Crystal record: La4CuPdSn8 (Cm)

La4CuPdSn8 was derived from La2CuSn4 (Amm2) by replacing 50% of the Cu by Pd in an ordered pattern.

Method
Structure relaxed by PBEsol in the program GPAW. Relaxed separately: the machine-learned potential MACE-MPA-0 and r2SCAN (VASP).

Computing times, on virtual CPUs of a shared Intel Xeon server
Method | k-points | One run
PBEsol (GPAW) | 5×5×3 | 25 min on 8 CPUs
r2SCAN (VASP) | 5×5×3 | not given
MACE-MPA-0 | n/a | under 1 s on 1 CPU
PBEsol+DMFT (w2dynamics) | 6×6×4 | not given
One run is the wall time to compute the 14-atom cell from scratch, at fixed geometry with those k-points, plus any analysis of its bands, orbitals and charges, which differs between methods. DMFT's k-points and times are for primitive cells, which can have fewer atoms, and one run covers its bands and all the iterations of its loop.

The density of states is a broadened average over interpolated bands, and can be 20% or more from the value at the Fermi level itself.

Structure
The crystal is monoclinic (Cm). Its primitive cell in POSCAR format:
La4CuPdSn8
1.0
4.4786 4.5023 0.0019
-4.4786 4.5023 0.0019
0 -2.2474 9.0286
Pd Cu Sn La
1 1 8 4
Direct
0.1052 0.1052 0.4204
0.6092 0.6092 0.4367
0.8117 0.8117 0.2744
0.3258 0.3258 0.2742
0.1757 0.1757 0.7095
0.6795 0.6795 0.7133
0.9795 0.4776 0.9127
0.4776 0.9795 0.9127
0.8109 0.3265 0.2758
0.3265 0.8109 0.2758
0.002 0.002 0.0092
0.5002 0.5002 0.9999
0.6456 0.1469 0.5857
0.1469 0.6456 0.5857

Properties
Formation energy (eV/atom): PBEsol gives −0.732, MACE-MPA-0 gives −0.682
Volume per atom (Å³): PBEsol gives 26.01, MACE-MPA-0 gives 27.24, r2SCAN gives 27.16
Bulk modulus (GPa): MACE-MPA-0 gives 63
Density of states within 0.4 eV of E_F (states/eV per atom): PBEsol gives 0.40, r2SCAN gives 0.35

It has no band gap in PBEsol. Dynamical mean-field theory (PBEsol+DMFT in w2dynamics; U = 5.1 eV and J = 0.7 eV on Pd d; no 4f states) describes the paramagnet at 600 K. Such results depend on U and J. The paramagnet is a Fermi liquid. It has a mass enhancement of 1.0 and no large unscreened d moment.

Stability
At 0 K, MACE-MPA-0 finds no imaginary vibration in a supercell of 56 atoms.